Relaxed structures: HfTiN2

Biaxial strain was applied to HfTiN2 in the (001) plane. Positive strain is tensile. Indices refer to the conventional cell of the ordered crystal (C2/m). On the cubic axes of the simpler crystal in which Ti and Hf aren't told apart, (001) is of the type {311}. The atoms and the rest of the lattice relaxed, so that the only stress is the imposed one.

HfTiN2 (C2/m), +0.8% biaxial strain in the (001) plane, relaxed in r2SCAN (VASP):
{"group": "C2/m", "cell": {"a": 10.368, "b": 3.131, "c": 5.385, "beta": 99.96}, "sites": [["Hf", "4i", 0.1228, 0.5, 0.8669], ["N", "2a", 0, 0, 0], ["N", "2d", 0, 0.5, 0.5], ["N", "4i", 0.2482, 0.5, 0.2511], ["Ti", "4i", 0.1335, 0, 0.383]]}

HfTiN2 (C2/m), +0.8% biaxial strain in the (001) plane, relaxed in PBE (VASP):
{"group": "C2/m", "cell": {"a": 10.407, "b": 3.143, "c": 5.401, "beta": 99.93}, "sites": [["Hf", "4i", 0.1231, 0.5, 0.8672], ["N", "2a", 0, 0, 0], ["N", "2d", 0, 0.5, 0.5], ["N", "4i", 0.248, 0.5, 0.2532], ["Ti", "4i", 0.1326, 0, 0.3826]]}

HfTiN2 (C2/m), +1.6% biaxial strain in the (001) plane, relaxed in r2SCAN (VASP):
{"group": "C2/m", "cell": {"a": 10.45, "b": 3.156, "c": 5.358, "beta": 99.98}, "sites": [["Hf", "4i", 0.123, 0.5, 0.8673], ["N", "2a", 0, 0, 0], ["N", "2d", 0, 0.5, 0.5], ["N", "4i", 0.2489, 0.5, 0.2514], ["Ti", "4i", 0.1336, 0, 0.3818]]}

HfTiN2 (C2/m), +1.6% biaxial strain in the (001) plane, relaxed in PBE (VASP):
{"group": "C2/m", "cell": {"a": 10.49, "b": 3.168, "c": 5.374, "beta": 99.94}, "sites": [["Hf", "4i", 0.1232, 0.5, 0.8676], ["N", "2a", 0, 0, 0], ["N", "2d", 0, 0.5, 0.5], ["N", "4i", 0.2486, 0.5, 0.2535], ["Ti", "4i", 0.1328, 0, 0.3813]]}

HfTiN2 (C2/m), +2.4% biaxial strain in the (001) plane, relaxed in r2SCAN (VASP):
{"group": "C2/m", "cell": {"a": 10.533, "b": 3.18, "c": 5.333, "beta": 100.04}, "sites": [["Hf", "4i", 0.1231, 0.5, 0.8676], ["N", "2a", 0, 0, 0], ["N", "2d", 0, 0.5, 0.5], ["N", "4i", 0.2495, 0.5, 0.2519], ["Ti", "4i", 0.1337, 0, 0.3804]]}

HfTiN2 (C2/m), +2.4% biaxial strain in the (001) plane, relaxed in PBE (VASP):
{"group": "C2/m", "cell": {"a": 10.573, "b": 3.193, "c": 5.348, "beta": 99.99}, "sites": [["Hf", "4i", 0.1233, 0.5, 0.868], ["N", "2a", 0, 0, 0], ["N", "2d", 0, 0.5, 0.5], ["N", "4i", 0.2493, 0.5, 0.2539], ["Ti", "4i", 0.133, 0, 0.3799]]}

HfTiN2 (C2/m), +2.4% biaxial strain in the (001) plane, other dimensions held, relaxed in r2SCAN (VASP):
{"group": "C2/m", "cell": {"a": 10.533, "b": 3.18, "c": 5.416, "beta": 100.2}, "sites": [["Hf", "4i", 0.1224, 0.5, 0.8662], ["N", "2a", 0, 0, 0], ["N", "2d", 0, 0.5, 0.5], ["N", "4i", 0.2493, 0.5, 0.2499], ["Ti", "4i", 0.1356, 0, 0.3823]]}

HfTiN2 (C2/m), +2.4% biaxial strain in the (001) plane, other dimensions held, relaxed in PBE (VASP):
{"group": "C2/m", "cell": {"a": 10.573, "b": 3.193, "c": 5.433, "beta": 100.18}, "sites": [["Hf", "4i", 0.1226, 0.5, 0.8666], ["N", "2a", 0, 0, 0], ["N", "2d", 0, 0.5, 0.5], ["N", "4i", 0.2491, 0.5, 0.2522], ["Ti", "4i", 0.1347, 0, 0.3817]]}
